Relaxed structures: W3Mo

In W3Mo, every Mo atom was replaced by Ti, Nb or Ta. Each began in the structure of W3Mo, and the atoms and the lattice relaxed within its symmetry.

W3Mo (Pm-3n), relaxed in MS-B86bl (VASP):
{"group": "Pm-3n", "cell": {"a": 5.038}, "sites": [["Mo", "2a", 0, 0, 0], ["W", "6c", 0, 0.5, 0.25]]}

W3Ti (Pm-3n), relaxed in MS-B86bl (VASP):
{"group": "Pm-3n", "cell": {"a": 5.042}, "sites": [["Ti", "2a", 0, 0, 0], ["W", "6c", 0, 0.5, 0.25]]}

W3Nb (Pm-3n), relaxed in r2SCAN (our DFT code):
{"group": "Pm-3n", "cell": {"a": 5.111}, "sites": [["Nb", "2a", 0, 0, 0], ["W", "6c", 0, 0.5, 0.25]]}

W3Nb (Pm-3n), relaxed in PBEsol (our DFT code):
{"group": "Pm-3n", "cell": {"a": 5.084}, "sites": [["Nb", "2a", 0, 0, 0], ["W", "6c", 0, 0.5, 0.25]]}

W3Nb (Pm-3n), relaxed in LDA (VASP):
{"group": "Pm-3n", "cell": {"a": 5.056}, "sites": [["Nb", "2a", 0, 0, 0], ["W", "6c", 0, 0.5, 0.25]]}

W3Nb (Pm-3n), relaxed in MS-B86bl (VASP):
{"group": "Pm-3n", "cell": {"a": 5.098}, "sites": [["Nb", "2a", 0, 0, 0], ["W", "6c", 0, 0.5, 0.25]]}

W3Ta (Pm-3n), relaxed in MS-B86bl (VASP):
{"group": "Pm-3n", "cell": {"a": 5.095}, "sites": [["Ta", "2a", 0, 0, 0], ["W", "6c", 0, 0.5, 0.25]]}
